Cubic LiYPdGe from first principles

LiYPdGe was modelled from LiYPdSn (F-43m) by replacing Sn by Ge.

Method
Structure relaxed by r2SCAN in the program VASP. Also run on that structure: G0W0@r2SCAN (VASP).

Computing times, on virtual CPUs of a shared Intel Xeon server
Method | k-points | One run
r2SCAN (VASP) | 7×7×7 | not given
MS2 (GPAW) | 7×7×7 | 68 s on 2 CPUs
HSE06 (VASP) | 4×4×4 | not given
PBE0 (PySCF) | 4×4×4 | not given
G0W0@r2SCAN (VASP) | 5×5×5 | not given
QSGW (VASP) | 3×3×3 | not given
PBEsol+DMFT (w2dynamics) | 16×16×16 | not given
One run is the wall time to compute the 4-atom cell from scratch, at fixed geometry with those k-points, plus any analysis of its bands, orbitals and charges, which differs between methods. DMFT's k-points and times are for primitive cells, which can have fewer atoms, and one run covers its bands and all the iterations of its loop.

The G0W0@r2SCAN k-mesh misses a band edge, which was reached by a step of 0.41 eV along the r2SCAN bands. A mobility here is the drift mobility that phonons alone allow, with no impurities, defects or alloy disorder; a Hall mobility can be 0.6 to 2 times that. It is from the Boltzmann equation at the r2SCAN geometry, with bands fitted to a separate HSE06 run and spin–orbit coupling added. The phonons and couplings are PBEsol's, as the program for them takes no meta-GGA. The phonons are adjusted to match the speeds of sound and zone-centre vibrations of r2SCAN (VASP), and PBEsol's permittivity is lowered by a rule tuned to measured ones. In tests with r2SCAN the mobility was 0.7 to 1.2 times the highest measured one for the purest crystals (Si, Ge, GaAs and InP). Across 33 crystals this ratio was typically 1.3, as it was with PBEsol, and between 0.8 and 5 in four cases out of five. A change of under about 10% can be numerical.

Structure
The crystal is cubic (F-43m). Its primitive cell in POSCAR format:
LiYPdGe
1.0
0 3.2459 3.2459
3.2459 0 3.2459
3.2459 3.2459 0
Li Y Pd Ge
1 1 1 1
Direct
0 0 0
0.75 0.75 0.75
0.5 0.5 0.5
0.25 0.25 0.25

Stability
At 0 K, r2SCAN finds no imaginary vibration at the zone centre, though the machine-learned potential SevenNet-0 finds it unstable, with imaginary vibration in a supercell of 32 atoms (down to 40i cm⁻¹).

Properties
Property | Method and value
Band gap (eV) | r2SCAN gives 0.55, G0W0@r2SCAN gives 0.78
Formation energy (eV/atom) | r2SCAN gives −0.789
Volume per atom (Å³) | r2SCAN gives 17.10
Electron mobility at 300 K (mean over directions), in cm²/(V s) | r2SCAN gives 116.0

In r2SCAN the gap is indirect; the valence edge is mainly Y d and Pd p; the conduction edge is mainly Pd d and Y d. QSGW tends to overestimate gaps. The self-consistent QSGW in the program VASP gives a band gap of 0.71 eV. PBE0 typically makes a semiconductor's gap 0.5 eV too wide. The hybrid PBE0 in the program PySCF disagrees on the band gap, giving 1.33 eV. Dynamical mean-field theory (PBEsol+DMFT in w2dynamics; U = 5.1 eV and J = 0.7 eV on Pd d) describes the paramagnet at 600 K. Such results depend on U and J, and a gap is typically 0.6 eV off. The paramagnet is an insulator, whose states are 8% Pd d just below the gap and 15% just above. It has a gap of about 0.4 eV and no large unscreened d moment.